Relaxed structures: Pt3ZnO6

A uniaxial stress strained Pt3ZnO6 along [100]. Positive strain is tensile. Indices refer to the conventional cell of the ordered crystal (Cmmm). The atoms and the rest of the lattice relaxed, so that the only stress is the imposed one.

Pt3ZnO6 (Cmmm), +0.5% uniaxial strain along [100], relaxed in r2SCAN (VASP):
{"group": "Cmmm", "cell": {"a": 7.162, "b": 9.942, "c": 3.18}, "sites": [["O", "4j", 0, 0.3506, 0.5], ["O", "8p", 0.2111, 0.1273, 0], ["Pt", "2a", 0, 0, 0], ["Pt", "4f", 0.25, 0.25, 0.5], ["Zn", "2b", 0, 0.5, 0]]}

Pt3ZnO6 (Cmmm), +0.5% uniaxial strain along [100], relaxed in PBEsol (VASP):
{"group": "Cmmm", "cell": {"a": 7.126, "b": 9.897, "c": 3.17}, "sites": [["O", "4j", 0, 0.3502, 0.5], ["O", "8p", 0.2113, 0.1272, 0], ["Pt", "2a", 0, 0, 0], ["Pt", "4f", 0.25, 0.25, 0.5], ["Zn", "2b", 0, 0.5, 0]]}

Pt3ZnO6 (Cmmm), +1% uniaxial strain along [100], relaxed in r2SCAN (VASP):
{"group": "Cmmm", "cell": {"a": 7.197, "b": 9.925, "c": 3.176}, "sites": [["O", "4j", 0, 0.3501, 0.5], ["O", "8p", 0.2109, 0.1271, 0], ["Pt", "2a", 0, 0, 0], ["Pt", "4f", 0.25, 0.25, 0.5], ["Zn", "2b", 0, 0.5, 0]]}

Pt3ZnO6 (Cmmm), +1% uniaxial strain along [100], relaxed in PBEsol (VASP):
{"group": "Cmmm", "cell": {"a": 7.161, "b": 9.88, "c": 3.166}, "sites": [["O", "4j", 0, 0.3497, 0.5], ["O", "8p", 0.2111, 0.1269, 0], ["Pt", "2a", 0, 0, 0], ["Pt", "4f", 0.25, 0.25, 0.5], ["Zn", "2b", 0, 0.5, 0]]}

Pt3ZnO6 (Cmmm), +1.5% uniaxial strain along [100], relaxed in r2SCAN (VASP):
{"group": "Cmmm", "cell": {"a": 7.233, "b": 9.908, "c": 3.173}, "sites": [["O", "4j", 0, 0.3497, 0.5], ["O", "8p", 0.2106, 0.1269, 0], ["Pt", "2a", 0, 0, 0], ["Pt", "4f", 0.25, 0.25, 0.5], ["Zn", "2b", 0, 0.5, 0]]}

Pt3ZnO6 (Cmmm), +1.5% uniaxial strain along [100], relaxed in PBEsol (VASP):
{"group": "Cmmm", "cell": {"a": 7.197, "b": 9.864, "c": 3.162}, "sites": [["O", "4j", 0, 0.3492, 0.5], ["O", "8p", 0.2108, 0.1267, 0], ["Pt", "2a", 0, 0, 0], ["Pt", "4f", 0.25, 0.25, 0.5], ["Zn", "2b", 0, 0.5, 0]]}

Pt3ZnO6 (Cmmm), +1.5% uniaxial strain along [100], other dimensions held, relaxed in r2SCAN (VASP):
{"group": "Cmmm", "cell": {"a": 7.233, "b": 9.962, "c": 3.182}, "sites": [["O", "4j", 0, 0.3498, 0.5], ["O", "8p", 0.21, 0.1273, 0], ["Pt", "2a", 0, 0, 0], ["Pt", "4f", 0.25, 0.25, 0.5], ["Zn", "2b", 0, 0.5, 0]]}

Pt3ZnO6 (Cmmm), +1.5% uniaxial strain along [100], other dimensions held, relaxed in PBEsol (VASP):
{"group": "Cmmm", "cell": {"a": 7.197, "b": 9.912, "c": 3.174}, "sites": [["O", "4j", 0, 0.3494, 0.5], ["O", "8p", 0.2103, 0.1271, 0], ["Pt", "2a", 0, 0, 0], ["Pt", "4f", 0.25, 0.25, 0.5], ["Zn", "2b", 0, 0.5, 0]]}
